Relaxed structures: ZrN

Biaxial strain was applied to ZrN in the (001) plane. Positive strain is tensile. The atoms and the rest of the lattice relaxed, so that the only stress is the imposed one.

ZrN (Fm-3m), -0.75% biaxial strain in the (001) plane, relaxed in PBEsol (our DFT code):
{"group": "I4/mmm", "cell": {"a": 3.195, "c": 4.566}, "sites": [["N", "2a", 0, 0, 0], ["Zr", "2b", 0, 0, 0.5]]}

ZrN (Fm-3m), -0.75% biaxial strain in the (001) plane, relaxed in r2SCAN (our DFT code):
{"group": "I4/mmm", "cell": {"a": 3.218, "c": 4.6}, "sites": [["N", "2a", 0, 0, 0], ["Zr", "2b", 0, 0, 0.5]]}

ZrN (Fm-3m), -0.75% biaxial strain in the (001) plane, relaxed in WC (SIESTA):
{"group": "I4/mmm", "cell": {"a": 3.206, "c": 4.583}, "sites": [["N", "2a", 0, 0, 0], ["Zr", "2b", 0, 0, 0.5]]}

ZrN (Fm-3m), -1.5% biaxial strain in the (001) plane, relaxed in PBEsol (our DFT code):
{"group": "I4/mmm", "cell": {"a": 3.171, "c": 4.579}, "sites": [["N", "2a", 0, 0, 0], ["Zr", "2b", 0, 0, 0.5]]}

ZrN (Fm-3m), -1.5% biaxial strain in the (001) plane, relaxed in r2SCAN (our DFT code):
{"group": "I4/mmm", "cell": {"a": 3.194, "c": 4.615}, "sites": [["N", "2a", 0, 0, 0], ["Zr", "2b", 0, 0, 0.5]]}

ZrN (Fm-3m), -1.5% biaxial strain in the (001) plane, relaxed in WC (SIESTA):
{"group": "I4/mmm", "cell": {"a": 3.182, "c": 4.596}, "sites": [["N", "2a", 0, 0, 0], ["Zr", "2b", 0, 0, 0.5]]}

ZrN (Fm-3m), -2.25% biaxial strain in the (001) plane, relaxed in PBEsol (our DFT code):
{"group": "I4/mmm", "cell": {"a": 3.146, "c": 4.593}, "sites": [["N", "2a", 0, 0, 0], ["Zr", "2b", 0, 0, 0.5]]}

ZrN (Fm-3m), -2.25% biaxial strain in the (001) plane, relaxed in PBE (VASP):
{"group": "I4/mmm", "cell": {"a": 3.177, "c": 4.64}, "sites": [["N", "2a", 0, 0, 0], ["Zr", "2b", 0, 0, 0.5]]}

ZrN (Fm-3m), -2.25% biaxial strain in the (001) plane, relaxed in r2SCAN (our DFT code):
{"group": "I4/mmm", "cell": {"a": 3.17, "c": 4.63}, "sites": [["N", "2a", 0, 0, 0], ["Zr", "2b", 0, 0, 0.5]]}

ZrN (Fm-3m), -2.25% biaxial strain in the (001) plane, relaxed in WC (SIESTA):
{"group": "I4/mmm", "cell": {"a": 3.158, "c": 4.609}, "sites": [["N", "2a", 0, 0, 0], ["Zr", "2b", 0, 0, 0.5]]}

ZrN (Fm-3m), -2.25% biaxial strain in the (001) plane, other dimensions held, relaxed in PBEsol (our DFT code):
{"group": "I4/mmm", "cell": {"a": 3.146, "c": 4.552}, "sites": [["N", "2a", 0, 0, 0], ["Zr", "2b", 0, 0, 0.5]]}

ZrN (Fm-3m), -2.25% biaxial strain in the (001) plane, other dimensions held, relaxed in PBE (VASP):
{"group": "I4/mmm", "cell": {"a": 3.177, "c": 4.596}, "sites": [["N", "2a", 0, 0, 0], ["Zr", "2b", 0, 0, 0.5]]}

ZrN (Fm-3m), -2.25% biaxial strain in the (001) plane, other dimensions held, relaxed in r2SCAN (our DFT code):
{"group": "I4/mmm", "cell": {"a": 3.17, "c": 4.586}, "sites": [["N", "2a", 0, 0, 0], ["Zr", "2b", 0, 0, 0.5]]}

ZrN (Fm-3m), -2.25% biaxial strain in the (001) plane, other dimensions held, relaxed in WC (SIESTA):
{"group": "I4/mmm", "cell": {"a": 3.158, "c": 4.568}, "sites": [["N", "2a", 0, 0, 0], ["Zr", "2b", 0, 0, 0.5]]}
